Relaxed structures: BaF2

Hydrostatic pressure was applied to BaF2. The atoms and the lattice relaxed at each pressure.

BaF2 (Fm-3m), relaxed in PBE+D3(BJ) (GPAW):
{"group": "Fm-3m", "cell": {"a": 6.232}, "sites": [["Ba", "4a", 0, 0, 0], ["F", "8c", 0.25, 0.25, 0.25]]}

BaF2 (Fm-3m), at 2 GPa, relaxed in PBEsol (VASP):
{"group": "Fm-3m", "cell": {"a": 6.07}, "sites": [["Ba", "4a", 0, 0, 0], ["F", "8c", 0.25, 0.25, 0.25]]}

BaF2 (Fm-3m), at 2 GPa, relaxed in PBE+D3(BJ) (GPAW):
{"group": "Fm-3m", "cell": {"a": 6.163}, "sites": [["Ba", "4a", 0, 0, 0], ["F", "8c", 0.25, 0.25, 0.25]]}

BaF2 (Fm-3m), at 2 GPa, relaxed in r2SCAN (GPAW):
{"group": "Fm-3m", "cell": {"a": 6.137}, "sites": [["Ba", "4a", 0, 0, 0], ["F", "8c", 0.25, 0.25, 0.25]]}

BaF2 (Fm-3m), at 4 GPa, relaxed in PBEsol (VASP):
{"group": "Fm-3m", "cell": {"a": 6.018}, "sites": [["Ba", "4a", 0, 0, 0], ["F", "8c", 0.25, 0.25, 0.25]]}

BaF2 (Fm-3m), at 4 GPa, relaxed in PBE+D3(BJ) (GPAW):
{"group": "Fm-3m", "cell": {"a": 6.105}, "sites": [["Ba", "4a", 0, 0, 0], ["F", "8c", 0.25, 0.25, 0.25]]}

BaF2 (Fm-3m), at 4 GPa, relaxed in r2SCAN (GPAW):
{"group": "Fm-3m", "cell": {"a": 6.084}, "sites": [["Ba", "4a", 0, 0, 0], ["F", "8c", 0.25, 0.25, 0.25]]}

BaF2 (Fm-3m), at 6 GPa, relaxed in PBEsol (VASP):
{"group": "Fm-3m", "cell": {"a": 5.971}, "sites": [["Ba", "4a", 0, 0, 0], ["F", "8c", 0.25, 0.25, 0.25]]}

BaF2 (Fm-3m), at 6 GPa, relaxed in PBE+D3(BJ) (GPAW):
{"group": "Fm-3m", "cell": {"a": 6.054}, "sites": [["Ba", "4a", 0, 0, 0], ["F", "8c", 0.25, 0.25, 0.25]]}

BaF2 (Fm-3m), at 6 GPa, relaxed in r2SCAN (GPAW):
{"group": "Fm-3m", "cell": {"a": 6.036}, "sites": [["Ba", "4a", 0, 0, 0], ["F", "8c", 0.25, 0.25, 0.25]]}

BaF2 (Fm-3m), at 8 GPa, relaxed in PBEsol (VASP):
{"group": "Fm-3m", "cell": {"a": 5.929}, "sites": [["Ba", "4a", 0, 0, 0], ["F", "8c", 0.25, 0.25, 0.25]]}

BaF2 (Fm-3m), at 8 GPa, relaxed in PBE+D3(BJ) (GPAW):
{"group": "Fm-3m", "cell": {"a": 6.008}, "sites": [["Ba", "4a", 0, 0, 0], ["F", "8c", 0.25, 0.25, 0.25]]}

BaF2 (Fm-3m), at 8 GPa, relaxed in r2SCAN (GPAW):
{"group": "Fm-3m", "cell": {"a": 5.994}, "sites": [["Ba", "4a", 0, 0, 0], ["F", "8c", 0.25, 0.25, 0.25]]}
